Relaxed structures: ZrTiO4

Biaxial strain was applied to ZrTiO4 in the (001) plane. Positive strain is tensile. Indices refer to the conventional cell of the ordered crystal (Cmmm). On the tetragonal axes of the simpler crystal in which Ti and Zr aren't told apart, (001) is of the type {001}. The atoms and the rest of the lattice relaxed, so that the only stress is the imposed one.

ZrTiO4 (Cmmm), -1% biaxial strain in the (001) plane, relaxed in PBEsol (GPAW):
{"group": "Cmmm", "cell": {"a": 6.568, "b": 6.633, "c": 3.126}, "sites": [["O", "4h", 0.205, 0.5, 0.5], ["O", "4i", 0, 0.1865, 0], ["Ti", "2d", 0, 0, 0.5], ["Zr", "2b", 0, 0.5, 0]]}

ZrTiO4 (Cmmm), -0.5% biaxial strain in the (001) plane, relaxed in PBEsol (GPAW):
{"group": "Cmmm", "cell": {"a": 6.601, "b": 6.667, "c": 3.115}, "sites": [["O", "4h", 0.2051, 0.5, 0.5], ["O", "4i", 0, 0.1866, 0], ["Ti", "2d", 0, 0, 0.5], ["Zr", "2b", 0, 0.5, 0]]}

ZrTiO4 (Cmmm), +0.5% biaxial strain in the (001) plane, relaxed in PBEsol (GPAW):
{"group": "Cmmm", "cell": {"a": 6.667, "b": 6.734, "c": 3.094}, "sites": [["O", "4h", 0.2051, 0.5, 0.5], ["O", "4i", 0, 0.1865, 0], ["Ti", "2d", 0, 0, 0.5], ["Zr", "2b", 0, 0.5, 0]]}

ZrTiO4 (Cmmm), +1% biaxial strain in the (001) plane, relaxed in PBEsol (GPAW):
{"group": "Cmmm", "cell": {"a": 6.7, "b": 6.768, "c": 3.084}, "sites": [["O", "4h", 0.205, 0.5, 0.5], ["O", "4i", 0, 0.1864, 0], ["Ti", "2d", 0, 0, 0.5], ["Zr", "2b", 0, 0.5, 0]]}

ZrTiO4 (Cmmm), +1% biaxial strain in the (001) plane, other dimensions held, relaxed in PBEsol (GPAW):
{"group": "Cmmm", "cell": {"a": 6.7, "b": 6.768, "c": 3.104}, "sites": [["O", "4h", 0.2046, 0.5, 0.5], ["O", "4i", 0, 0.1862, 0], ["Ti", "2d", 0, 0, 0.5], ["Zr", "2b", 0, 0.5, 0]]}
